Relaxed structures: HfGeO4

A uniaxial stress strained HfGeO4 along [110]. Positive strain is tensile. The atoms and the rest of the lattice relaxed, so that the only stress is the imposed one.

HfGeO4 (I41/a), +0.75% uniaxial strain along [110], relaxed in PBE:
{"group": "C2/c", "cell": {"a": 6.908, "b": 10.62, "c": 4.906, "beta": 134.64}, "sites": [["Ge", "4e", 0, 0.3765, 0.75], ["Hf", "4e", 0, 0.1253, 0.25], ["O", "8f", 0.1729, 0.2933, 0.6536], ["O", "8f", 0.2309, 0.0431, 0.8061]]}

HfGeO4 (I41/a), +1.5% uniaxial strain along [110], relaxed in PBE:
{"group": "C2/c", "cell": {"a": 6.887, "b": 10.598, "c": 4.912, "beta": 134.29}, "sites": [["Ge", "4e", 0, 0.3779, 0.75], ["Hf", "4e", 0, 0.1257, 0.25], ["O", "8f", 0.1717, 0.2934, 0.6522], ["O", "8f", 0.2311, 0.043, 0.8055]]}

HfGeO4 (I41/a), +2.25% uniaxial strain along [110], relaxed in PBE:
{"group": "C2/c", "cell": {"a": 6.866, "b": 10.576, "c": 4.919, "beta": 133.93}, "sites": [["Ge", "4e", 0, 0.3794, 0.75], ["Hf", "4e", 0, 0.1261, 0.25], ["O", "8f", 0.1704, 0.2934, 0.6509], ["O", "8f", 0.2313, 0.0429, 0.8051]]}

HfGeO4 (I41/a), +2.25% uniaxial strain along [110], other dimensions held, relaxed in PBE:
{"group": "C2/c", "cell": {"a": 6.929, "b": 10.64, "c": 4.955, "beta": 134.36}, "sites": [["Ge", "4e", 0, 0.3722, 0.75], ["Hf", "4e", 0, 0.1245, 0.25], ["O", "8f", 0.1747, 0.2936, 0.1941], ["O", "8f", 0.2301, 0.044, 0.1516]]}
